Relaxed structures: BaMoO3

A uniaxial stress strained BaMoO3 along [001]. Positive strain is tensile. The atoms and the rest of the lattice relaxed, so that the only stress is the imposed one.

BaMoO3 (Pm-3m), relaxed in WC (Quantum ESPRESSO):
{"group": "Pm-3m", "cell": {"a": 4.014}, "sites": [["Ba", "1a", 0, 0, 0], ["Mo", "1b", 0.5, 0.5, 0.5], ["O", "3c", 0, 0.5, 0.5]]}

BaMoO3 (Pm-3m), relaxed in HSE12s (our DFT code):
{"group": "Pm-3m", "cell": {"a": 4.0}, "sites": [["Ba", "1a", 0, 0, 0], ["Mo", "1b", 0.5, 0.5, 0.5], ["O", "3c", 0, 0.5, 0.5]]}

BaMoO3 (Pm-3m), -1% uniaxial strain along [001], relaxed in r2SCAN (our DFT code):
{"group": "P4/mmm", "cell": {"a": 4.052, "c": 3.998}, "sites": [["Ba", "1a", 0, 0, 0], ["Mo", "1d", 0.5, 0.5, 0.5], ["O", "1c", 0.5, 0.5, 0], ["O", "2e", 0, 0.5, 0.5]]}

BaMoO3 (Pm-3m), -1% uniaxial strain along [001], relaxed in PBEsol (our DFT code):
{"group": "P4/mmm", "cell": {"a": 4.022, "c": 3.969}, "sites": [["Ba", "1a", 0, 0, 0], ["Mo", "1d", 0.5, 0.5, 0.5], ["O", "1c", 0.5, 0.5, 0], ["O", "2e", 0, 0.5, 0.5]]}

BaMoO3 (Pm-3m), -1% uniaxial strain along [001], relaxed in WC (Quantum ESPRESSO):
{"group": "P4/mmm", "cell": {"a": 4.026, "c": 3.974}, "sites": [["Ba", "1a", 0, 0, 0], ["Mo", "1d", 0.5, 0.5, 0.5], ["O", "1c", 0.5, 0.5, 0], ["O", "2e", 0, 0.5, 0.5]]}

BaMoO3 (Pm-3m), -1% uniaxial strain along [001], relaxed in OFR2 (VASP):
{"group": "P4/mmm", "cell": {"a": 4.034, "c": 3.981}, "sites": [["Ba", "1a", 0, 0, 0], ["Mo", "1d", 0.5, 0.5, 0.5], ["O", "1c", 0.5, 0.5, 0], ["O", "2e", 0, 0.5, 0.5]]}

BaMoO3 (Pm-3m), -1% uniaxial strain along [001], relaxed in LAK (VASP):
{"group": "P4/mmm", "cell": {"a": 4.106, "c": 4.047}, "sites": [["Ba", "1a", 0, 0, 0], ["Mo", "1d", 0.5, 0.5, 0.5], ["O", "1c", 0.5, 0.5, 0], ["O", "2e", 0, 0.5, 0.5]]}

BaMoO3 (Pm-3m), -1% uniaxial strain along [001], relaxed in HSE12s (our DFT code):
{"group": "P4/mmm", "cell": {"a": 4.02, "c": 3.96}, "sites": [["Ba", "1a", 0, 0, 0], ["Mo", "1d", 0.5, 0.5, 0.5], ["O", "1c", 0.5, 0.5, 0], ["O", "2e", 0, 0.5, 0.5]]}

BaMoO3 (Pm-3m), -1% uniaxial strain along [001], relaxed in HSE06 (our DFT code):
{"group": "P4/mmm", "cell": {"a": 4.032, "c": 3.975}, "sites": [["Ba", "1a", 0, 0, 0], ["Mo", "1d", 0.5, 0.5, 0.5], ["O", "1c", 0.5, 0.5, 0], ["O", "2e", 0, 0.5, 0.5]]}

BaMoO3 (Pm-3m), -0.5% uniaxial strain along [001], relaxed in r2SCAN (our DFT code):
{"group": "P4/mmm", "cell": {"a": 4.046, "c": 4.018}, "sites": [["Ba", "1a", 0, 0, 0], ["Mo", "1d", 0.5, 0.5, 0.5], ["O", "1c", 0.5, 0.5, 0], ["O", "2e", 0, 0.5, 0.5]]}

BaMoO3 (Pm-3m), -0.5% uniaxial strain along [001], relaxed in PBEsol (our DFT code):
{"group": "P4/mmm", "cell": {"a": 4.016, "c": 3.989}, "sites": [["Ba", "1a", 0, 0, 0], ["Mo", "1d", 0.5, 0.5, 0.5], ["O", "1c", 0.5, 0.5, 0], ["O", "2e", 0, 0.5, 0.5]]}

BaMoO3 (Pm-3m), -0.5% uniaxial strain along [001], relaxed in WC (Quantum ESPRESSO):
{"group": "P4/mmm", "cell": {"a": 4.02, "c": 3.994}, "sites": [["Ba", "1a", 0, 0, 0], ["Mo", "1d", 0.5, 0.5, 0.5], ["O", "1c", 0.5, 0.5, 0], ["O", "2e", 0, 0.5, 0.5]]}

BaMoO3 (Pm-3m), -0.5% uniaxial strain along [001], relaxed in OFR2 (VASP):
{"group": "P4/mmm", "cell": {"a": 4.028, "c": 4.001}, "sites": [["Ba", "1a", 0, 0, 0], ["Mo", "1d", 0.5, 0.5, 0.5], ["O", "1c", 0.5, 0.5, 0], ["O", "2e", 0, 0.5, 0.5]]}

BaMoO3 (Pm-3m), -0.5% uniaxial strain along [001], relaxed in LAK (VASP):
{"group": "P4/mmm", "cell": {"a": 4.099, "c": 4.068}, "sites": [["Ba", "1a", 0, 0, 0], ["Mo", "1d", 0.5, 0.5, 0.5], ["O", "1c", 0.5, 0.5, 0], ["O", "2e", 0, 0.5, 0.5]]}

BaMoO3 (Pm-3m), -0.5% uniaxial strain along [001], relaxed in HSE12s (our DFT code):
{"group": "P4/mmm", "cell": {"a": 4.011, "c": 3.98}, "sites": [["Ba", "1a", 0, 0, 0], ["Mo", "1d", 0.5, 0.5, 0.5], ["O", "1c", 0.5, 0.5, 0], ["O", "2e", 0, 0.5, 0.5]]}

BaMoO3 (Pm-3m), -0.5% uniaxial strain along [001], relaxed in HSE06 (our DFT code):
{"group": "P4/mmm", "cell": {"a": 4.024, "c": 3.996}, "sites": [["Ba", "1a", 0, 0, 0], ["Mo", "1d", 0.5, 0.5, 0.5], ["O", "1c", 0.5, 0.5, 0], ["O", "2e", 0, 0.5, 0.5]]}

BaMoO3 (Pm-3m), +0.5% uniaxial strain along [001], relaxed in r2SCAN (our DFT code):
{"group": "P4/mmm", "cell": {"a": 4.031, "c": 4.059}, "sites": [["Ba", "1a", 0, 0, 0], ["Mo", "1d", 0.5, 0.5, 0.5], ["O", "1c", 0.5, 0.5, 0], ["O", "2e", 0, 0.5, 0.5]]}

BaMoO3 (Pm-3m), +0.5% uniaxial strain along [001], relaxed in PBEsol (our DFT code):
{"group": "P4/mmm", "cell": {"a": 4.003, "c": 4.03}, "sites": [["Ba", "1a", 0, 0, 0], ["Mo", "1d", 0.5, 0.5, 0.5], ["O", "1c", 0.5, 0.5, 0], ["O", "2e", 0, 0.5, 0.5]]}

BaMoO3 (Pm-3m), +0.5% uniaxial strain along [001], relaxed in WC (Quantum ESPRESSO):
{"group": "P4/mmm", "cell": {"a": 4.008, "c": 4.034}, "sites": [["Ba", "1a", 0, 0, 0], ["Mo", "1d", 0.5, 0.5, 0.5], ["O", "1c", 0.5, 0.5, 0], ["O", "2e", 0, 0.5, 0.5]]}

BaMoO3 (Pm-3m), +0.5% uniaxial strain along [001], relaxed in OFR2 (VASP):
{"group": "P4/mmm", "cell": {"a": 4.014, "c": 4.041}, "sites": [["Ba", "1a", 0, 0, 0], ["Mo", "1d", 0.5, 0.5, 0.5], ["O", "1c", 0.5, 0.5, 0], ["O", "2e", 0, 0.5, 0.5]]}

BaMoO3 (Pm-3m), +0.5% uniaxial strain along [001], relaxed in LAK (VASP):
{"group": "P4/mmm", "cell": {"a": 4.08, "c": 4.109}, "sites": [["Ba", "1a", 0, 0, 0], ["Mo", "1d", 0.5, 0.5, 0.5], ["O", "1c", 0.5, 0.5, 0], ["O", "2e", 0, 0.5, 0.5]]}

BaMoO3 (Pm-3m), +0.5% uniaxial strain along [001], relaxed in HSE12s (our DFT code):
{"group": "P4/mmm", "cell": {"a": 3.99, "c": 4.02}, "sites": [["Ba", "1a", 0, 0, 0], ["Mo", "1d", 0.5, 0.5, 0.5], ["O", "1c", 0.5, 0.5, 0], ["O", "2e", 0, 0.5, 0.5]]}

BaMoO3 (Pm-3m), +0.5% uniaxial strain along [001], relaxed in HSE06 (our DFT code):
{"group": "P4/mmm", "cell": {"a": 4.008, "c": 4.036}, "sites": [["Ba", "1a", 0, 0, 0], ["Mo", "1d", 0.5, 0.5, 0.5], ["O", "1c", 0.5, 0.5, 0], ["O", "2e", 0, 0.5, 0.5]]}

BaMoO3 (Pm-3m), +1% uniaxial strain along [001], relaxed in r2SCAN (our DFT code):
{"group": "P4/mmm", "cell": {"a": 4.024, "c": 4.079}, "sites": [["Ba", "1a", 0, 0, 0], ["Mo", "1d", 0.5, 0.5, 0.5], ["O", "1c", 0.5, 0.5, 0], ["O", "2e", 0, 0.5, 0.5]]}

BaMoO3 (Pm-3m), +1% uniaxial strain along [001], relaxed in PBEsol (our DFT code):
{"group": "P4/mmm", "cell": {"a": 3.996, "c": 4.05}, "sites": [["Ba", "1a", 0, 0, 0], ["Mo", "1d", 0.5, 0.5, 0.5], ["O", "1c", 0.5, 0.5, 0], ["O", "2e", 0, 0.5, 0.5]]}

BaMoO3 (Pm-3m), +1% uniaxial strain along [001], relaxed in WC (Quantum ESPRESSO):
{"group": "P4/mmm", "cell": {"a": 4.002, "c": 4.054}, "sites": [["Ba", "1a", 0, 0, 0], ["Mo", "1d", 0.5, 0.5, 0.5], ["O", "1c", 0.5, 0.5, 0], ["O", "2e", 0, 0.5, 0.5]]}

BaMoO3 (Pm-3m), +1% uniaxial strain along [001], relaxed in OFR2 (VASP):
{"group": "P4/mmm", "cell": {"a": 4.007, "c": 4.061}, "sites": [["Ba", "1a", 0, 0, 0], ["Mo", "1d", 0.5, 0.5, 0.5], ["O", "1c", 0.5, 0.5, 0], ["O", "2e", 0, 0.5, 0.5]]}

BaMoO3 (Pm-3m), +1% uniaxial strain along [001], relaxed in LAK (VASP):
{"group": "P4/mmm", "cell": {"a": 4.072, "c": 4.129}, "sites": [["Ba", "1a", 0, 0, 0], ["Mo", "1d", 0.5, 0.5, 0.5], ["O", "1c", 0.5, 0.5, 0], ["O", "2e", 0, 0.5, 0.5]]}

BaMoO3 (Pm-3m), +1% uniaxial strain along [001], relaxed in HSE12s (our DFT code):
{"group": "P4/mmm", "cell": {"a": 3.983, "c": 4.04}, "sites": [["Ba", "1a", 0, 0, 0], ["Mo", "1d", 0.5, 0.5, 0.5], ["O", "1c", 0.5, 0.5, 0], ["O", "2e", 0, 0.5, 0.5]]}

BaMoO3 (Pm-3m), +1% uniaxial strain along [001], relaxed in HSE06 (our DFT code):
{"group": "P4/mmm", "cell": {"a": 4.001, "c": 4.056}, "sites": [["Ba", "1a", 0, 0, 0], ["Mo", "1d", 0.5, 0.5, 0.5], ["O", "1c", 0.5, 0.5, 0], ["O", "2e", 0, 0.5, 0.5]]}

BaMoO3 (Pm-3m), +1% uniaxial strain along [001], other dimensions held, relaxed in r2SCAN (our DFT code):
{"group": "P4/mmm", "cell": {"a": 4.039, "c": 4.079}, "sites": [["Ba", "1a", 0, 0, 0], ["Mo", "1d", 0.5, 0.5, 0.5], ["O", "1c", 0.5, 0.5, 0], ["O", "2e", 0, 0.5, 0.5]]}

BaMoO3 (Pm-3m), +1% uniaxial strain along [001], other dimensions held, relaxed in PBEsol (our DFT code):
{"group": "P4/mmm", "cell": {"a": 4.01, "c": 4.05}, "sites": [["Ba", "1a", 0, 0, 0], ["Mo", "1d", 0.5, 0.5, 0.5], ["O", "1c", 0.5, 0.5, 0], ["O", "2e", 0, 0.5, 0.5]]}

BaMoO3 (Pm-3m), +1% uniaxial strain along [001], other dimensions held, relaxed in WC (Quantum ESPRESSO):
{"group": "P4/mmm", "cell": {"a": 4.014, "c": 4.054}, "sites": [["Ba", "1a", 0, 0, 0], ["Mo", "1d", 0.5, 0.5, 0.5], ["O", "1c", 0.5, 0.5, 0], ["O", "2e", 0, 0.5, 0.5]]}

BaMoO3 (Pm-3m), +1% uniaxial strain along [001], other dimensions held, relaxed in OFR2 (VASP):
{"group": "P4/mmm", "cell": {"a": 4.021, "c": 4.061}, "sites": [["Ba", "1a", 0, 0, 0], ["Mo", "1d", 0.5, 0.5, 0.5], ["O", "1c", 0.5, 0.5, 0], ["O", "2e", 0, 0.5, 0.5]]}

BaMoO3 (Pm-3m), +1% uniaxial strain along [001], other dimensions held, relaxed in LAK (VASP):
{"group": "P4/mmm", "cell": {"a": 4.088, "c": 4.129}, "sites": [["Ba", "1a", 0, 0, 0], ["Mo", "1d", 0.5, 0.5, 0.5], ["O", "1c", 0.5, 0.5, 0], ["O", "2e", 0, 0.5, 0.5]]}

BaMoO3 (Pm-3m), +1% uniaxial strain along [001], other dimensions held, relaxed in HSE12s (our DFT code):
{"group": "P4/mmm", "cell": {"a": 4.0, "c": 4.04}, "sites": [["Ba", "1a", 0, 0, 0], ["Mo", "1d", 0.5, 0.5, 0.5], ["O", "1c", 0.5, 0.5, 0], ["O", "2e", 0, 0.5, 0.5]]}

BaMoO3 (Pm-3m), +1% uniaxial strain along [001], other dimensions held, relaxed in HSE06 (our DFT code):
{"group": "P4/mmm", "cell": {"a": 4.016, "c": 4.056}, "sites": [["Ba", "1a", 0, 0, 0], ["Mo", "1d", 0.5, 0.5, 0.5], ["O", "1c", 0.5, 0.5, 0], ["O", "2e", 0, 0.5, 0.5]]}
